Relaxed structures: YAuZn4

The amount of Ag in YAuZn4 was varied, by putting it in place of one Au atom in cells of 36 and 24 atoms. In each cell the atoms and the lattice relaxed.

Ag substituting for Au in YAuZn4 (P6/mmm), 16.7% Ag, relaxed in PBE (VASP):
{"group": "P6/mmm", "cell": {"a": 7.64, "c": 12.714}, "sites": [["Ag", "1a", 0, 0, 0], ["Au", "1b", 0, 0, 0.5], ["Au", "2c", "1/3", "2/3", 0], ["Au", "2d", "1/3", "2/3", 0.5], ["Y", "2e", 0, 0, 0.251], ["Y", "4h", "1/3", "2/3", 0.25], ["Zn", "12n", 0, 0.3333, 0.1122], ["Zn", "12n", 0, 0.3334, 0.3882]]}

Ag substituting for Au in YAuZn4 (P6/mmm), 25% Ag, relaxed in PBE (VASP):
{"group": "Fmmm", "cell": {"a": 8.822, "b": 12.75, "c": 15.262}, "sites": [["Ag", "4a", 0, 0, 0], ["Au", "4b", 0, 0, 0.5], ["Au", "8d", 0.25, 0, 0.25], ["Y", "8f", 0.25, 0.25, 0.25], ["Y", "8h", 0, 0.2493, 0.5], ["Zn", "16m", 0, 0.1114, 0.3333], ["Zn", "16m", 0, 0.1116, 0.1666], ["Zn", "32p", 0.2499, 0.1116, 0.0833]]}
